Y2ScIn3N6 (C2)

Y2ScIn3N6 was derived from YSc2N3 (Immm; itself made from ScN by substitution) by replacing 75% of the Sc by In in an ordered pattern.

Structure relaxed by PBEsol in the program VASP. Relaxed separately: the machine-learned potential PET-OMat-S+D3(BJ).

Computing times, on virtual CPUs of a shared Intel Xeon server
Method | k-points | One run
PBEsol (VASP) | 5×5×5 | 2.9 min on 2 CPUs
r2SCAN (VASP) | 5×5×5 | 2.5 min on 8 CPUs
HSE06 (VASP) | 3×3×3 | 5.8 min on 16 CPUs
PET-OMat-S+D3(BJ) | n/a | under 1 s on 1 CPU
One run is the wall time to compute the 12-atom cell from scratch, at fixed geometry with those k-points, plus any analysis of its bands, orbitals and charges, which differs between methods.

Property | PBEsol | PET-OMat-S+D3(BJ)
Formation energy (eV/atom) | −0.880 | −0.920
Mean static permittivity | 47.2 | n/a
Bulk modulus (GPa) | 177 | 164
Long-wavelength refractive index | 3.09 | n/a
Shear modulus (GPa) | 99 | 96

At 0 K, PBEsol finds no imaginary vibration at the zone centre.

The crystal is monoclinic (C2). Its primitive cell in POSCAR format:
Y2ScIn3N6
1.0
-1.661 -2.3734 -4.9283
1.661 2.3734 -4.9283
3.3212 -4.7463 0
N In Sc Y
6 3 1 2
Direct
0.5828 0.0724 0.746
0.0724 0.5828 0.254
0.9112 0.4275 0.7419
0.4275 0.9112 0.2581
0.2599 0.7493 0.7457
0.7493 0.2599 0.2543
0.3313 0.3313 0.5
0.8328 0.8328 0
0.1686 0.1686 0
0.6664 0.6664 0.5
0.9995 0.9995 0.5
0.4983 0.4983 0

Y has 6 N at 2.35 to 2.39 Å; Sc has 6 N at 2.28 to 2.30 Å; In has 6 N at 2.30 to 2.45 Å.